Computed properties of V6RhNi (Pm-3)

This crystal was derived from V6PtNi (Pm-3) by replacing Pt by Rh.

Structure relaxed by r2SCAN in our DFT code. Relaxed separately: the hybrid HSE06 (our DFT code) and PBEsol (our DFT code).

Computing times, on virtual CPUs of a shared AMD EPYC server
Method | k-points | One run
r2SCAN (our DFT code) | 8×8×8 | 39 s on 1 CPU
PBEsol (our DFT code) | 8×8×8 | 33 s on 1 CPU
SCAN+rVV10 (VASP) | 8×8×8 | not given
r2SCAN+SOC (our DFT code) | 8×8×8 | 80 s on 1 CPU
HSE12 (our DFT code) | 7×7×7 | 46 s on 6 CPUs
HSE06 (our DFT code) | 7×7×7 | 42 s on 6 CPUs
One run is the wall time to compute the 8-atom cell from scratch, at fixed geometry with those k-points, plus any analysis of its bands, orbitals and charges, which differs between methods.

The properties listed below are for a state with no moment on Ni. The resistivity is only the part that phonons cause in a perfect, ordered crystal, by the Boltzmann equation with harmonic phonons and no thermal expansion. In tests, half of 74 compounds measured 1.1 to 2 times r2SCAN's value, or 1.2 to 2.1 times PBEsol's, in part from their defects. A quarter measured more, carbides often several times as much, and a few about a third less than was computed. With a mean free path under about 3 nm a real metal's resistivity begins to saturate. That is left out, and may be why PBEsol puts titanium's and vanadium's about 25% high. Vanadium's is 60% high in r2SCAN, which makes its coupling too strong. HSE06 tends to make a metal's bands too wide and its moments too large, so a GGA is often nearer to measurement.

The crystal is cubic (Pm-3). Its primitive cell in POSCAR format:
V6RhNi
1.0
4.6936 0 0
0 4.6936 0
0 0 4.6936
V Ni Rh
6 1 1
Direct
0.2465 0 0.5
0.7535 0 0.5
0.5 0.2465 0
0.5 0.7535 0
0 0.5 0.2465
0 0.5 0.7535
0 0 0
0.5 0.5 0.5

At 0 K, r2SCAN finds no imaginary vibration in a supercell of 216 atoms.

Formation energy (eV/atom): r2SCAN gives −0.261, HSE06 gives −0.280, PBEsol gives −0.254
Volume per atom (Å³): r2SCAN gives 12.93, HSE06 gives 12.73, PBEsol gives 12.70
Resistivity from phonons at 300 K (mean over directions), in μΩ cm: r2SCAN gives 74, PBEsol gives 71
Bulk modulus (GPa): PBEsol gives 227

It has no band gap in r2SCAN, and the states at the Fermi level are mainly V d. It has none in HSE12 or HSE06 either.